EuNi3Al6 (Pmmn)

The starting structure is that of CeNi3In6 (Pmmn), with Ce replaced by Eu, and In replaced by Al.

Method
VASP relaxed the atoms and the lattice in PBE+U, with PBE PAW potentials (Al, Ni_pv, Eu), a 520 eV cutoff, Gaussian smearing of 0.1 eV, U = 6 eV on Eu f and 7×4×3 k-points along the computed cell's own vectors. The spins are collinear and spin–orbit coupling is left out, so no moment has an orbital part. An atom's moment is the part within a sphere round it, so the atoms' moments needn't add up to the cell's. In a test, a search of spin orders like the one below ended with antiparallel spins for three in four known antiferromagnets, and with parallel ones for seven in eight ferromagnets.

Computing times, on virtual CPUs of a shared server
Method | k-points | Work | Runs | Total CPU time
PBE+U (VASP) | 7×4×3 | 1 cell of 20 atoms, relaxed | 6 | 21 h
A total includes any relaxation, mostly from another method's geometry, and further runs for band edges, spin states, other properties or references, whose cells and meshes can differ.

The PBE+U formation energy is against the pure elements, each relaxed by the same method, and has no fitted corrections. In a test on known compounds, such values lay typically 0.05 eV per atom from measured enthalpies, and over 0.18 in one case of ten. It doesn't show whether the crystal is stable against other compounds.

Structure
The crystal is orthorhombic (Pmmn). Its 20-atom cell in extended XYZ format, in Å:
20
Lattice="4.08 0 0 0 7.0329 0 0 0 11.2095" pbc="T T T"
Al 0 3.516 2.813
Al 2.04 0 8.397
Al 2.04 3.516 11.076
Al 0 0 0.134
Al 2.04 4.871 4.688
Al 2.04 2.161 4.688
Al 0 5.678 6.521
Al 0 1.355 6.521
Al 2.04 5.55 1.767
Al 2.04 1.483 1.767
Al 0 4.999 9.443
Al 0 2.034 9.443
Ni 2.04 0 6.024
Ni 0 3.516 5.185
Ni 2.04 5.781 10.468
Ni 2.04 1.252 10.468
Ni 0 4.769 0.741
Ni 0 2.264 0.741
Eu 2.04 3.516 7.628
Eu 0 0 3.582

Spin moments in μB, in the same order of atoms:
PBE+U: 0.00 0.00 0.00 0.00 0.00 0.00 0.00 0.00 0.00 0.00 0.00 0.00 −0.02 −0.02 0.00 0.00 0.00 0.00 6.67 6.67

Results
Property | Method and value
Net spin moment of the 20-atom cell | PBE+U gives 14.08 μB
Formation energy | PBE+U gives −0.493 eV/atom
Volume | PBE+U gives 16.08 Å³ per atom

In PBE+U the state given has parallel spins, and no gap or one of under 0.1 eV. Its spins started with sizes of 1.5 μB on Ni and 7 μB on Eu. The crystal was first relaxed from a start with the spin of Eu opposed to those of the 3d metals, and two other patterns of signs were then tried at that geometry. The first state is the one given. The nearest other had antiparallel spins that cancel, and lay 2 meV per atom of Eu above it. So small a difference leaves the true order open. The relaxation kept the symmetry of the atoms and their starting spins. Any distortions of under 0.02 Å were then averaged out.